Relaxed structures: Ba2SrUO6

One point defect at a time was put into Ba2SrUO6: O vacancy; Ba vacancy; Sr-on-Ba antisite. The perfect cell has 30 atoms. In each cell the atoms and the lattice relaxed.

Ba2SrUO6 (R-3), relaxed in PBEsol:
{"group": "R-3", "cell": {"a": 6.29, "c": 14.924}, "sites": [["Ba", "6c", 0, 0, 0.2551], ["O", "18f", 0.0359, 0.4335, 0.2467], ["Sr", "3a", 0, 0, 0], ["U", "3b", 0, 0, 0.5]]}

A neutral Ba vacancy in Ba2SrUO6 (R-3), 30-atom cell, spin-polarized, relaxed in PBEsol:
29
Lattice="-3.1356 5.4311 0 3.1356 5.4311 0 0 0 -14.8921" pbc="T T T"
Sr 0 0 -14.791
O 0.551 2.135 -13.803
O -1.562 3.887 -13.803
O 1.011 4.841 -13.803
Ba 0 7.241 -13.681
U 0 3.621 -12.495
O -1.229 2.575 -11.28
O 1.52 3.079 -11.28
O -0.291 5.208 -11.28
Sr 0 7.241 -9.967
Ba 0 3.621 -8.949
O 1.365 5.85 -8.413
O -1.887 6.755 -8.413
O 0.522 9.119 -8.413
U 0 0 -7.418
Ba 0 7.241 -6.255
O -0.516 1.567 -6.172
O 2.037 4.2 -6.172
O -1.52 5.095 -6.172
Sr 0 3.621 -4.99
Ba 0 0 -3.759
O 0.488 5.593 -3.621
O -1.672 7.644 -3.621
O 1.184 8.488 -3.621
U 0 7.241 -2.465
O -1.185 6.016 -1.287
O 1.653 6.828 -1.287
O -0.469 8.88 -1.287
Ba 0 3.621 -1.237

A neutral Sr-on-Ba antisite in Ba2SrUO6 (R-3), 30-atom cell, relaxed in PBEsol:
30
Lattice="-3.1353 5.4304 0 3.1353 5.4304 0 0 0 -14.9044" pbc="T T T"
Sr 0 0 -14.827
Ba 0 7.241 -13.765
O 0.576 2.057 -13.641
O -1.642 3.903 -13.641
O 1.065 4.901 -13.641
U 0 3.62 -12.399
O -1.036 2.242 -11.214
O 1.712 3.412 -11.214
O -0.676 5.207 -11.214
Sr 0 0 -10.866
Sr 0 7.241 -10
Ba 0 3.62 -8.758
O 1.494 5.782 -8.699
O -2.01 6.676 -8.699
O 0.516 9.264 -8.699
U 0 0 -7.461
O -0.524 1.634 -6.292
O 1.982 4.16 -6.292
O -1.458 5.067 -6.292
Ba 0 7.241 -6.122
Sr 0 3.62 -4.964
Ba 0 0 -3.725
O 0.527 5.632 -3.692
O -1.657 7.588 -3.692
O 1.129 8.502 -3.692
U 0 7.241 -2.485
O -1.167 5.983 -1.303
O 1.673 6.859 -1.303
O -0.506 8.88 -1.303
Ba 0 3.62 -1.122
